Relaxed structures: Ga5Al3As8

In Ga5Al3As8, every As atom was replaced by P or Sb. Each began in the structure of Ga5Al3As8, and the atoms and the lattice relaxed within its symmetry.

Ga5Al3As8 (P3m1), relaxed in r2SCAN (our DFT code):
{"group": "P3m1", "cell": {"a": 3.999, "c": 26.347}, "sites": [["Al", "1b", "1/3", "2/3", 0.2497], ["Al", "1b", "1/3", "2/3", 0.7498], ["Al", "1c", "2/3", "1/3", 0.6248], ["As", "1b", "1/3", "2/3", 0.0935], ["As", "1b", "1/3", "2/3", 0.3434], ["As", "1b", "1/3", "2/3", 0.5935], ["As", "1b", "1/3", "2/3", 0.8435], ["As", "1c", "2/3", "1/3", 0.2186], ["As", "1c", "2/3", "1/3", 0.4686], ["As", "1c", "2/3", "1/3", 0.7184], ["As", "1c", "2/3", "1/3", 0.9687], ["Ga", "1b", "1/3", "2/3", 0.0001], ["Ga", "1b", "1/3", "2/3", 0.5001], ["Ga", "1c", "2/3", "1/3", 0.1251], ["Ga", "1c", "2/3", "1/3", 0.3752], ["Ga", "1c", "2/3", "1/3", 0.8752]]}

Ga5Al3As8 (P3m1), relaxed in PBEsol (our DFT code):
{"group": "P3m1", "cell": {"a": 3.995, "c": 26.3}, "sites": [["Al", "1b", "1/3", "2/3", 0.2497], ["Al", "1b", "1/3", "2/3", 0.7499], ["Al", "1c", "2/3", "1/3", 0.6247], ["As", "1b", "1/3", "2/3", 0.0936], ["As", "1b", "1/3", "2/3", 0.3435], ["As", "1b", "1/3", "2/3", 0.5934], ["As", "1b", "1/3", "2/3", 0.8437], ["As", "1c", "2/3", "1/3", 0.2185], ["As", "1c", "2/3", "1/3", 0.4686], ["As", "1c", "2/3", "1/3", 0.7184], ["As", "1c", "2/3", "1/3", 0.9687], ["Ga", "1b", "1/3", "2/3", 0.0001], ["Ga", "1b", "1/3", "2/3", 0.5], ["Ga", "1c", "2/3", "1/3", 0.125], ["Ga", "1c", "2/3", "1/3", 0.3751], ["Ga", "1c", "2/3", "1/3", 0.8753]]}

Ga5Al3As8 (P3m1), relaxed in LDA (CP2K):
{"group": "P3m1", "cell": {"a": 3.966, "c": 26.12}, "sites": [["Al", "1b", "1/3", "2/3", 0.2497], ["Al", "1b", "1/3", "2/3", 0.7498], ["Al", "1c", "2/3", "1/3", 0.6247], ["As", "1b", "1/3", "2/3", 0.0936], ["As", "1b", "1/3", "2/3", 0.3434], ["As", "1b", "1/3", "2/3", 0.5936], ["As", "1b", "1/3", "2/3", 0.8435], ["As", "1c", "2/3", "1/3", 0.2186], ["As", "1c", "2/3", "1/3", 0.4686], ["As", "1c", "2/3", "1/3", 0.7184], ["As", "1c", "2/3", "1/3", 0.9687], ["Ga", "1b", "1/3", "2/3", 0.0001], ["Ga", "1b", "1/3", "2/3", 0.5], ["Ga", "1c", "2/3", "1/3", 0.125], ["Ga", "1c", "2/3", "1/3", 0.3751], ["Ga", "1c", "2/3", "1/3", 0.8752]]}

Ga5Al3P8 (P3m1), relaxed in PBEsol (our DFT code):
{"group": "P3m1", "cell": {"a": 3.844, "c": 25.311}, "sites": [["Al", "1b", "1/3", "2/3", 0.2497], ["Al", "1b", "1/3", "2/3", 0.7501], ["Al", "1c", "2/3", "1/3", 0.6247], ["Ga", "1b", "1/3", "2/3", 0.0001], ["Ga", "1b", "1/3", "2/3", 0.4997], ["Ga", "1c", "2/3", "1/3", 0.1248], ["Ga", "1c", "2/3", "1/3", 0.3751], ["Ga", "1c", "2/3", "1/3", 0.8755], ["P", "1b", "1/3", "2/3", 0.0935], ["P", "1b", "1/3", "2/3", 0.3435], ["P", "1b", "1/3", "2/3", 0.5932], ["P", "1b", "1/3", "2/3", 0.844], ["P", "1c", "2/3", "1/3", 0.2182], ["P", "1c", "2/3", "1/3", 0.4685], ["P", "1c", "2/3", "1/3", 0.7185], ["P", "1c", "2/3", "1/3", 0.9689]]}

Ga5Al3Sb8 (P3m1), relaxed in PBEsol (our DFT code):
{"group": "P3m1", "cell": {"a": 4.32, "c": 28.457}, "sites": [["Al", "1b", "1/3", "2/3", 0.2497], ["Al", "1b", "1/3", "2/3", 0.7504], ["Al", "1c", "2/3", "1/3", 0.6246], ["Ga", "1b", "1/3", "2/3", 0.0002], ["Ga", "1b", "1/3", "2/3", 0.4995], ["Ga", "1c", "2/3", "1/3", 0.1246], ["Ga", "1c", "2/3", "1/3", 0.3751], ["Ga", "1c", "2/3", "1/3", 0.8758], ["Sb", "1b", "1/3", "2/3", 0.0935], ["Sb", "1b", "1/3", "2/3", 0.3437], ["Sb", "1b", "1/3", "2/3", 0.5928], ["Sb", "1b", "1/3", "2/3", 0.8444], ["Sb", "1c", "2/3", "1/3", 0.218], ["Sb", "1c", "2/3", "1/3", 0.4683], ["Sb", "1c", "2/3", "1/3", 0.7185], ["Sb", "1c", "2/3", "1/3", 0.969]]}

Ga5Al3Sb8 (P3m1), relaxed in LDA (CP2K):
{"group": "P3m1", "cell": {"a": 4.281, "c": 28.22}, "sites": [["Al", "1b", "1/3", "2/3", 0.2497], ["Al", "1b", "1/3", "2/3", 0.7504], ["Al", "1c", "2/3", "1/3", 0.6245], ["Ga", "1b", "1/3", "2/3", 0.0002], ["Ga", "1b", "1/3", "2/3", 0.4995], ["Ga", "1c", "2/3", "1/3", 0.1247], ["Ga", "1c", "2/3", "1/3", 0.375], ["Ga", "1c", "2/3", "1/3", 0.8758], ["Sb", "1b", "1/3", "2/3", 0.0935], ["Sb", "1b", "1/3", "2/3", 0.3436], ["Sb", "1b", "1/3", "2/3", 0.5928], ["Sb", "1b", "1/3", "2/3", 0.8443], ["Sb", "1c", "2/3", "1/3", 0.2181], ["Sb", "1c", "2/3", "1/3", 0.4683], ["Sb", "1c", "2/3", "1/3", 0.7185], ["Sb", "1c", "2/3", "1/3", 0.969]]}

Ga5Al3P8 (P3m1), held on the lattice of Ga5Al3As8, relaxed in r2SCAN (our DFT code):
{"group": "P3m1", "cell": {"a": 3.999, "c": 26.347}, "sites": [["Al", "1b", "1/3", "2/3", 0.2497], ["Al", "1b", "1/3", "2/3", 0.7498], ["Al", "1c", "2/3", "1/3", 0.6247], ["Ga", "1b", "1/3", "2/3", 0.5], ["Ga", "1b", "1/3", "2/3", 0.9999], ["Ga", "1c", "2/3", "1/3", 0.125], ["Ga", "1c", "2/3", "1/3", 0.375], ["Ga", "1c", "2/3", "1/3", 0.8751], ["P", "1b", "1/3", "2/3", 0.0936], ["P", "1b", "1/3", "2/3", 0.3434], ["P", "1b", "1/3", "2/3", 0.5937], ["P", "1b", "1/3", "2/3", 0.8435], ["P", "1c", "2/3", "1/3", 0.2187], ["P", "1c", "2/3", "1/3", 0.4686], ["P", "1c", "2/3", "1/3", 0.7185], ["P", "1c", "2/3", "1/3", 0.9687]]}

Ga5Al3P8 (P3m1), held on the lattice of Ga5Al3As8, relaxed in PBEsol (our DFT code):
{"group": "P3m1", "cell": {"a": 3.995, "c": 26.3}, "sites": [["Al", "1b", "1/3", "2/3", 0.2496], ["Al", "1b", "1/3", "2/3", 0.7498], ["Al", "1c", "2/3", "1/3", 0.6247], ["Ga", "1b", "1/3", "2/3", 0.4999], ["Ga", "1b", "1/3", "2/3", 0], ["Ga", "1c", "2/3", "1/3", 0.1249], ["Ga", "1c", "2/3", "1/3", 0.375], ["Ga", "1c", "2/3", "1/3", 0.8752], ["P", "1b", "1/3", "2/3", 0.0936], ["P", "1b", "1/3", "2/3", 0.3435], ["P", "1b", "1/3", "2/3", 0.5935], ["P", "1b", "1/3", "2/3", 0.8437], ["P", "1c", "2/3", "1/3", 0.2186], ["P", "1c", "2/3", "1/3", 0.4686], ["P", "1c", "2/3", "1/3", 0.7185], ["P", "1c", "2/3", "1/3", 0.9688]]}
